Relaxed structures: Cu3PS4

The P and Cu atoms of Cu3PS4 were arranged in different patterns on the sites that they share. All patterns used one cell of 16 atoms with 8 of these sites, and the atoms and the lattice relaxed.

Cu3PS4 (Pm), relaxed in PBEsol (GPAW):
{"group": "Pm", "cell": {"a": 5.933, "b": 3.86, "c": 6.005, "beta": 90.83}, "sites": [["Cu", "1a", 0.1015, 0, 0.6609], ["Cu", "1b", 0.1113, 0.5, 0.1667], ["Cu", "1b", 0.5808, 0.5, 0.8208], ["P", "1a", 0.6025, 0, 0.3273], ["S", "1a", 0.2481, 0, 0.315], ["S", "1a", 0.7186, 0, 0.6577], ["S", "1b", 0.2065, 0.5, 0.8109], ["S", "1b", 0.7238, 0.5, 0.1804]]}
